Crystal record: Li3Ta2NbO9 (P-3m1)

This crystal was built from K3Ta2NbO9 (P-3m1; itself made from KTaO3 by substitution) by replacing K by Li.

Structure relaxed by PBE in the program VASP. Also run on that structure: the hybrid HSE06@PBE (GPAW). Relaxed separately: the machine-learned potential SevenNet-l3i5.

Computing times, on virtual CPUs of a shared server
Method | k-points | One run
PBE (VASP) | 6×6×5 | not given
HSE06@PBE (GPAW) | 4×4×3 | 5 min on 6 CPUs
SevenNet-l3i5 | n/a | 1.2 s on 1 CPU
One run is the wall time to compute the 15-atom cell from scratch, at fixed geometry with those k-points, plus any analysis of its bands, orbitals and charges, which differs between methods.

A machine-learned potential finds that this structure, once disturbed, distorts and gains at least 77 meV per atom.

The crystal is trigonal (P-3m1). Its primitive cell in extended XYZ format, in Å:
15
Lattice="5.5716 0 0 -2.7858 4.8251 0 0 0 6.9616" pbc="T T T"
O 2.786 0 0
O -1.367 4.006 2.359
O 1.367 4.006 2.359
O 0 1.638 2.359
O 4.153 0.819 4.603
O 1.419 0.819 4.603
O 2.786 3.187 4.603
O 1.393 2.413 0
O -1.393 2.413 0
Li 2.786 1.608 3.087
Li 0 3.217 3.874
Li 0 0 0
Nb 0 0 3.481
Ta 0 3.217 1.109
Ta 2.786 1.608 5.852

Property | Method and value
Band gap (eV) | PBE gives 1.96, HSE06@PBE gives 3.79
Formation energy (eV/atom) | PBE gives −2.554, SevenNet-l3i5 gives −2.497
Volume per atom (Å³) | PBE gives 12.48, SevenNet-l3i5 gives 12.59
Harmonic-mean electron mass (m_e) | PBE gives 0.424
Harmonic-mean hole mass (m_e) | PBE gives 1.76

In PBE the gap is indirect; the valence edge is mainly O p; the conduction edge is mainly Ta d and Nb d.

At 0 K, SevenNet-l3i5 finds it unstable, with imaginary vibration at the zone centre (down to 195i cm⁻¹).